Crystal record: SnCd3SSe3 (P4mm)

This crystal was derived from SnGe3SSe3 (Pm; itself made from GeSe by substitution) by replacing Ge by Cd.

How was it computed?
VASP relaxed the cell in rev-vdW-DF2, with PBE PAW potentials (S, Se, Cd, Sn_d), a 500 eV cutoff, Gaussian smearing of 0.1 eV.

Computing times, on virtual CPUs of a shared server
Method | k-points | One run
rev-vdW-DF2 (VASP) | 8×9×3 | 2.1 min on 4 CPUs
SCAN (VASP) | 8×9×3 | 5.2 min on 2 CPUs
One run is the wall time to compute the 8-atom cell from scratch, at fixed geometry with those k-points, plus any analysis of its bands, orbitals and charges, which differs between methods.

An atom moved by 1.1 Å as the cell relaxed, so its bonds may not be those that it was built with. The density of states is a broadened average over interpolated bands, and can be 20% or more from the value at the Fermi level itself. The formation energy's elemental references include the S8 molecule.

What does the calculation predict?
Property | rev-vdW-DF2
Formation energy (eV/atom) | −0.503
Volume per atom (Å³) | 23.50
Density of states at E_F (states/eV per atom) | 0.16

It has no band gap in rev-vdW-DF2.

Where are the atoms?
The crystal is tetragonal (P4mm). Its primitive cell in POSCAR format:
SnCd3SSe3
1.0
4.0695 0 -0.0002
0 4.0695 0
0.0005 0 11.3544
S Cd Se Sn
1 3 3 1
Direct
0.25 0.5 0.879
0.25 0.5 0.1188
0.75 0 0.8791
0.75 0 0.3706
0.75 0 0.1202
0.75 0 0.6297
0.25 0.5 0.3683
0.25 0.5 0.6345